Relaxed structures: MoWRu4Co2

Biaxial strain was applied to MoWRu4Co2 in the (0001) plane. Positive strain is tensile. The atoms and the rest of the lattice relaxed, so that the only stress is the imposed one.

MoWRu4Co2 (P-6m2), spin-polarized, relaxed in PBE (VASP):
{"group": "P-6m2", "cell": {"a": 2.733, "c": 17.003}, "sites": [["Co", "2g", 0, 0, 0.2506], ["Mo", "1b", 0, 0, 0.5], ["Ru", "2h", "1/3", "2/3", 0.1312], ["Ru", "2h", "1/3", "2/3", 0.3699], ["W", "1a", 0, 0, 0]]}

MoWRu4Co2 (P-6m2), -2% biaxial strain in the (0001) plane, spin-polarized, relaxed in PBE (VASP):
{"group": "P-6m2", "cell": {"a": 2.678, "c": 17.237}, "sites": [["Co", "2g", 0, 0, 0.2506], ["Mo", "1b", 0, 0, 0.5], ["Ru", "2h", "1/3", "2/3", 0.1317], ["Ru", "2h", "1/3", "2/3", 0.3695], ["W", "1a", 0, 0, 0]]}

MoWRu4Co2 (P-6m2), -1% biaxial strain in the (0001) plane, spin-polarized, relaxed in PBE (VASP):
{"group": "P-6m2", "cell": {"a": 2.706, "c": 17.121}, "sites": [["Co", "2g", 0, 0, 0.2506], ["Mo", "1b", 0, 0, 0.5], ["Ru", "2h", "1/3", "2/3", 0.1315], ["Ru", "2h", "1/3", "2/3", 0.3697], ["W", "1a", 0, 0, 0]]}

MoWRu4Co2 (P-6m2), +1% biaxial strain in the (0001) plane, spin-polarized, relaxed in PBE (VASP):
{"group": "P-6m2", "cell": {"a": 2.76, "c": 16.886}, "sites": [["Co", "2g", 0, 0, 0.2506], ["Mo", "1b", 0, 0, 0.5], ["Ru", "2h", "1/3", "2/3", 0.131], ["Ru", "2h", "1/3", "2/3", 0.3702], ["W", "1a", 0, 0, 0]]}

MoWRu4Co2 (P-6m2), +2% biaxial strain in the (0001) plane, spin-polarized, relaxed in PBE (VASP):
{"group": "P-6m2", "cell": {"a": 2.788, "c": 16.77}, "sites": [["Co", "2g", 0, 0, 0.2506], ["Mo", "1b", 0, 0, 0.5], ["Ru", "2h", "1/3", "2/3", 0.1308], ["Ru", "2h", "1/3", "2/3", 0.3704], ["W", "1a", 0, 0, 0]]}

MoWRu4Co2 (P-6m2), +2% biaxial strain in the (0001) plane, other dimensions held, spin-polarized, relaxed in PBE (VASP):
{"group": "P-6m2", "cell": {"a": 2.788, "c": 17.003}, "sites": [["Co", "2g", 0, 0, 0.2506], ["Mo", "1b", 0, 0, 0.5], ["Ru", "2h", "1/3", "2/3", 0.1304], ["Ru", "2h", "1/3", "2/3", 0.3708], ["W", "1a", 0, 0, 0]]}
